KF5 (I41/amd)

The starting structure is Materials Project mp-1095521.

Method
We optimised the atoms and lattice with plane-wave r2SCAN in VASP, keeping the symmetry. We then ran the hybrid HSE06 (VASP) on the result. For comparison we relaxed it with PBEsol (VASP).

Computing times, on virtual CPUs of a shared Intel Xeon server
Method | k-points | One run
r2SCAN (VASP) | 5×5×5 | not given
PBEsol (VASP) | 5×5×5 | not given
r2SCAN+D3(BJ) (GPAW) | 5×5×5 | 4.3 min on 4 CPUs
HLE17 (VASP) | 5×5×5 | not given
HSE06 (VASP) | 3×3×3 | not given
One run is the wall time to compute the 12-atom cell from scratch, at fixed geometry with those k-points, plus any analysis of its bands, orbitals and charges, which differs between methods. Semilocal runs correct the energies, forces and stresses of HSE06 (VASP) for a coarse k-mesh, and a single run's time leaves them out.

A machine-learned potential finds that this structure, once disturbed, distorts and gains at least 31 meV per atom. The HSE06 k-mesh is coarse, which can put its gap about 0.05 eV off.

Properties
Band gap (eV): r2SCAN gives 1.35, HSE06 gives 2.14, PBEsol gives 1.14
Formation energy (eV/atom): r2SCAN gives −0.991, PBEsol gives −0.958
Volume per atom (Å³): r2SCAN gives 14.93, PBEsol gives 15.44
Harmonic-mean electron mass (m_e): r2SCAN gives 0.465, HSE06 gives 0.474, PBEsol gives 0.474

In r2SCAN the gap is direct; the valence edge is mainly F p; the conduction edge is mainly F p. r2SCAN in the program GPAW has no result, as its relaxation didn't settle in 14 steps.

Stability
At 0 K, the machine-learned potential PET-MAD-S 1.6 finds it unstable, with imaginary vibration at the zone centre (down to 318i cm⁻¹).

Structure
The crystal is tetragonal (I41/amd). Its primitive cell in fractional coordinates:
a, b, c = 5.576, 5.576, 6.983 Å; α, β, γ = 113.53°, 66.47°, 90°
F 0.25 0.25 0.5
F 0.5 0.5 0
F 0.6278 0.2284 0.4568
F 0.1222 0.5216 0.0432
F 0.5216 0.1222 0.9568
F 0.2284 0.6278 0.5432
F 0.9155 0.2284 0.4568
F 0.8345 0.5216 0.0432
F 0.5216 0.8345 0.9568
F 0.2284 0.9155 0.5432
K 0.75 0.75 0.5
K 0 0 0